Relaxed structures: Ru3Co

Films of Ru3Co with (0001) faces were cut to different thicknesses. Each has the bulk's composition, and bare surfaces. The in-plane lattice was held at the bulk's, and all atoms relaxed.

Ru3Co (P63/mmc), relaxed in r2SCAN (GPAW):
{"group": "P6_3/mmc", "cell": {"a": 5.299, "c": 4.184}, "sites": [["Co", "2d", "1/3", "2/3", 0.75], ["Ru", "6h", 0.1705, 0.341, 0.25]]}

The (0001) surface of Ru3Co (P63/mmc), 4.2 Å film, spin-polarized, relaxed in PBEsol (VASP):
8
Lattice="5.2655 0 0 -2.6327 4.5601 0 0 0 15.0808" pbc="T T F"
Ru 1.3 0.751 6.544
Ru 3.965 0.751 6.544
Ru 2.633 3.059 6.544
Co 0 3.04 6.613
Ru 0 1.501 8.536
Co 2.633 1.52 8.467
Ru -1.333 3.809 8.536
Ru 1.333 3.809 8.536

The (0001) surface of Ru3Co (P63/mmc), 4.2 Å film, spin-polarized, relaxed in r2SCAN (GPAW) (doubtful):
8
Lattice="5.2987 0 0 -2.6494 4.5888 0 0 0 15.0808" pbc="T T F"
Ru 1.328 0.767 6.548
Ru 3.971 0.767 6.548
Co 0 3.059 6.517
Ru 2.649 3.055 6.548
Ru 0 1.534 8.533
Ru -1.321 3.822 8.533
Ru 1.321 3.822 8.533
Co 2.649 1.53 8.564

The (0001) surface of Ru3Co (P63/mmc), 6.2 Å film, relaxed in PBEsol (VASP):
12
Lattice="5.2655 0 0 -2.6327 4.5601 0 0 0 17.1616" pbc="T T F"
Ru 1.301 0.751 6.539
Ru 3.965 0.751 6.539
Ru 2.633 3.058 6.539
Co 0 3.04 6.615
Co 2.633 1.52 8.581
Ru 0 1.553 8.581
Ru -1.287 3.783 8.581
Ru 1.287 3.783 8.581
Co 0 3.04 10.547
Ru 1.301 0.751 10.622
Ru 3.965 0.751 10.622
Ru 2.633 3.058 10.622

The (0001) surface of Ru3Co (P63/mmc), 6.2 Å film, relaxed in r2SCAN (GPAW):
12
Lattice="5.2987 0 0 -2.6494 4.5888 0 0 0 17.1616" pbc="T T F"
Ru 1.306 0.754 6.53
Ru 3.992 0.754 6.53
Ru 2.649 3.08 6.53
Co 0 3.059 6.607
Co 2.649 1.53 8.581
Ru 0 1.565 8.581
Ru -1.294 3.807 8.581
Ru 1.294 3.807 8.581
Ru 1.306 0.754 10.632
Ru 3.992 0.754 10.632
Co 0 3.059 10.555
Ru 2.649 3.08 10.632

The (0001) surface of Ru3Co (P63/mmc), 8.3 Å film, relaxed in r2SCAN (GPAW):
16
Lattice="5.2987 0 0 -2.6494 4.5888 0 0 0 19.2423" pbc="T T F"
Ru 1.312 0.758 6.528
Ru 3.987 0.758 6.528
Ru 2.649 3.074 6.528
Co 0 3.059 6.571
Co 2.649 1.53 8.574
Ru 0 1.568 8.56
Ru -1.291 3.805 8.56
Ru 1.291 3.805 8.56
Ru 1.358 0.784 10.682
Ru 3.94 0.784 10.682
Ru 2.649 3.02 10.682
Co 0 3.059 10.668
Ru 0 1.515 12.715
Co 2.649 1.53 12.671
Ru -1.337 3.831 12.715
Ru 1.337 3.831 12.715
